Ga5AlAs6 (Pm)

This crystal was derived from Ga5AlP6 (Pm; itself made from GaP by substitution) by replacing P by As.

PBEsol: plane-wave DFT (VASP), gave the structure
HSE06@PBE: hybrid DFT (GPAW), at the PBEsol geometry
PET-OMat-S: machine-learned potential, relaxed for itself
LDA: plane-wave DFT (GPAW), at the PBEsol geometry

Computing times, on virtual CPUs of a shared server
Method | k-points | One run
PBEsol (VASP) | 4×7×3 | not given
LDA (GPAW) | 4×7×3 | 5 min on 2 CPUs
HSE06@PBE (GPAW) | 2×4×2 | 1.9 min on 4 CPUs
PET-OMat-S | n/a | under 1 s on 1 CPU
One run is the wall time to compute the 12-atom cell from scratch, at fixed geometry with those k-points, plus any analysis of its bands, orbitals and charges, which differs between methods.

The crystal is monoclinic (Pm). Its primitive cell in fractional coordinates:
a, b, c = 6.939, 4.01, 9.813 Å; α, β, γ = 90°, 90.03°, 90°
Al 0.9995 0 0.9999
As 0.5 0.5 0.2499
As 0.0001 0 0.2504
As 0.1669 0.5 0.5837
As 0.3334 0 0.9167
As 0.6666 0 0.583
As 0.8332 0.5 0.9164
Ga 0.5001 0.5 0.9998
Ga 0.6666 0 0.3333
Ga 0.8331 0.5 0.6663
Ga 0.1668 0.5 0.3339
Ga 0.3337 0 0.6667

Al has 4 As at 2.45 to 2.46 Å; Ga has 4 As at 2.45 to 2.46 Å.

Property | Method and value
Band gap (eV) | PBEsol gives 0.60, HSE06@PBE gives 1.42, LDA gives 0.51
Formation energy (eV/atom) | PBEsol gives −0.333, PET-OMat-S gives −0.356
Volume per atom (Å³) | PBEsol gives 22.75, PET-OMat-S gives 23.77
Bulk modulus (GPa) | PET-OMat-S gives 61
Harmonic-mean electron mass (m_e) | PBEsol gives 0.038
Harmonic-mean hole mass (m_e) | PBEsol gives 0.09

In PBEsol the gap is direct; the valence edge is mainly As p; the conduction edge is mainly Ga s and As s.

At 0 K, PET-OMat-S finds no imaginary vibration in a supercell of 24 atoms.